Relaxed structures: Sc4SnN2S

One point defect at a time was put into Sc4SnN2S: N vacancy; N-on-S antisite. The perfect cell has 32 atoms. Its lattice was held, and the atoms relaxed.

Sc4SnN2S (P-6m2), relaxed in PBEsol:
{"group": "P-6m2", "cell": {"a": 3.291, "c": 13.002}, "sites": [["N", "2h", "1/3", "2/3", 0.2738], ["S", "1f", "2/3", "1/3", 0.5], ["Sc", "2g", 0, 0, 0.3658], ["Sc", "2i", "2/3", "1/3", 0.1845], ["Sn", "1a", 0, 0, 0]]}

A neutral N vacancy in Sc4SnN2S (P-6m2), 32-atom cell, relaxed in r2SCAN:
{"group": "P3m1", "cell": {"a": 6.658, "c": 13.053}, "sites": [["N", "1a", 0, 0, 0.726], ["N", "3d", 0.5001, 0.0003, 0.7258], ["N", "3d", 0.5006, 0.0012, 0.2744], ["S", "1b", "1/3", "2/3", 0.5009], ["S", "3d", 0.3316, 0.1658, 0.5002], ["Sc", "1b", "1/3", "2/3", 0.1851], ["Sc", "1b", "1/3", "2/3", 0.8156], ["Sc", "1c", "2/3", "1/3", 0.3651], ["Sc", "1c", "2/3", "1/3", 0.6342], ["Sc", "3d", 0.1659, 0.3318, 0.6347], ["Sc", "3d", 0.1735, 0.347, 0.3679], ["Sc", "3d", 0.3328, 0.1664, 0.8165], ["Sc", "3d", 0.3482, 0.1741, 0.1814], ["Sn", "1c", "2/3", "1/3", 0.9972], ["Sn", "3d", 0.1667, 0.3334, 0.9997]]}

A neutral N vacancy in Sc4SnN2S (P-6m2), 32-atom cell, relaxed in PBEsol:
{"group": "P3m1", "cell": {"a": 6.583, "c": 13.002}, "sites": [["N", "1a", 0, 0, 0.7263], ["N", "3d", 0.5001, 0.0002, 0.7261], ["N", "3d", 0.5004, 0.0009, 0.2741], ["S", "1b", "1/3", "2/3", 0.5006], ["S", "3d", 0.3315, 0.1658, 0.5001], ["Sc", "1b", "1/3", "2/3", 0.1855], ["Sc", "1b", "1/3", "2/3", 0.8148], ["Sc", "1c", "2/3", "1/3", 0.3659], ["Sc", "1c", "2/3", "1/3", 0.6337], ["Sc", "3d", 0.1659, 0.3319, 0.6343], ["Sc", "3d", 0.1732, 0.3465, 0.3683], ["Sc", "3d", 0.333, 0.1665, 0.8156], ["Sc", "3d", 0.3474, 0.1737, 0.1824], ["Sn", "1c", "2/3", "1/3", 0.9974], ["Sn", "3d", 0.1667, 0.3334, 0.9998]]}

A neutral N-on-S antisite in Sc4SnN2S (P-6m2), 32-atom cell, relaxed in r2SCAN:
{"group": "P-6m2", "cell": {"a": 6.658, "c": 13.053}, "sites": [["N", "1f", "2/3", "1/3", 0.5], ["N", "2h", "1/3", "2/3", 0.2786], ["N", "6n", 0.3339, 0.167, 0.2781], ["S", "3k", 0.1653, 0.3305, 0.5], ["Sc", "2g", 0, 0, 0.3668], ["Sc", "2i", "2/3", "1/3", 0.1855], ["Sc", "6n", 0.1697, 0.3394, 0.189], ["Sc", "6n", 0.5113, 0.0226, 0.3759], ["Sn", "1a", 0, 0, 0], ["Sn", "3j", 0.002, 0.501, 0]]}

A neutral N-on-S antisite in Sc4SnN2S (P-6m2), 32-atom cell, relaxed in PBEsol:
{"group": "P-6m2", "cell": {"a": 6.583, "c": 13.002}, "sites": [["N", "1b", 0, 0, 0.5], ["N", "2i", "2/3", "1/3", 0.2792], ["N", "6n", 0.1661, 0.3323, 0.2777], ["S", "3k", 0.0032, 0.5016, 0.5], ["Sc", "2g", 0, 0, 0.1864], ["Sc", "2h", "1/3", "2/3", 0.3671], ["Sc", "6n", 0.312, 0.156, 0.3762], ["Sc", "6n", 0.5028, 0.0055, 0.1898], ["Sn", "1c", "1/3", "2/3", 0], ["Sn", "3j", 0.3351, 0.1675, 0]]}
